ScPt2Ni (P4/mmm)

This crystal was derived from HfPt2Ni (P4/mmm) by replacing Hf by Zr, then replacing Zr by Sc.

Method
The geometry is from r2SCAN (our DFT code, 500 eV cutoff) under symmetry constraints. Values from the hybrid HSE06 (our DFT code), PBEsol (our DFT code) and the machine-learned potential SevenNet-l3i5 follow a separate relaxation.

Computing times, on virtual CPUs of a shared AMD EPYC server
Method | k-points | One run
r2SCAN (our DFT code) | 9×9×9 | 38 s on 1 CPU
r2SCAN (VASP) | 9×9×9 | not given
PBEsol (our DFT code) | 9×9×9 | 24 s on 1 CPU
SCAN (VASP) | 9×9×9 | not given
r2SCAN+SOC (VASP) | 9×9×9 | not given
HSE06 (our DFT code) | 7×7×7 | 77 s on 4 CPUs
SevenNet-l3i5 | n/a | under 1 s on 1 CPU
PBEsol+DMFT (w2dynamics) | 14×14×14 | not given
One run is the wall time to compute the 4-atom cell from scratch, at fixed geometry with those k-points, plus any analysis of its bands, orbitals and charges, which differs between methods. DMFT's k-points and times are for primitive cells, which can have fewer atoms, and one run covers its bands and all the iterations of its loop.

r2SCAN tends to overstate a metal's moments. HSE06 tends to make a metal's bands too wide and its moments too large, so a GGA is often nearer to measurement. The density of states is a broadened average over interpolated bands, and can be 20% or more from the value at the Fermi level itself. The spins were started parallel, and another order may lie lower.

Structure
The crystal is tetragonal (P4/mmm). Its primitive cell in POSCAR format:
ScPt2Ni
1.0
3.9402 0 0
0 3.9402 0
0 0 3.801
Ni Sc Pt
1 1 2
Direct
0.5 0.5 0
0 0 0
0 0.5 0.5
0.5 0 0.5

Properties
Property | r2SCAN | HSE06 | PBEsol | SevenNet-l3i5
Formation energy (eV/atom) | −0.947 | −1.053 | −0.895 | −0.914
Spin moment per atom (μB) | 0.16 | 0.20 | 0.11 | n/a
Volume per atom (Å³) | 14.75 | 14.83 | 14.44 | 15.13
Bulk modulus (GPa) | n/a | 184 | 206 | 190
Density of states at E_F (states/eV per atom) | 0.52 | 0.32 | 0.75 | n/a
Shear modulus (GPa) | n/a | 96 | 99 | 68
Debye temperature from elasticity (K) | n/a | 355 | 361 | 303
Highest phonon at Γ (cm⁻¹) | 261 | 250 | 266 | 267

It has no band gap in r2SCAN, and the states at the Fermi level are mainly Ni d and Pt d. It has none in HSE06 either. RPA@PBEsol in the program VASP has no result, as its orbitals don't keep the cell's spin state. Dynamical mean-field theory (PBEsol+DMFT in w2dynamics; U = 8.5 eV and J = 0.93 eV on Ni d) describes the paramagnet at 600 K. Such results depend on U and J. The paramagnet is a Fermi liquid. It has a mass enhancement of 1.7 and no large unscreened d moment.

Stability
At 0 K, r2SCAN finds no imaginary vibration at the zone centre.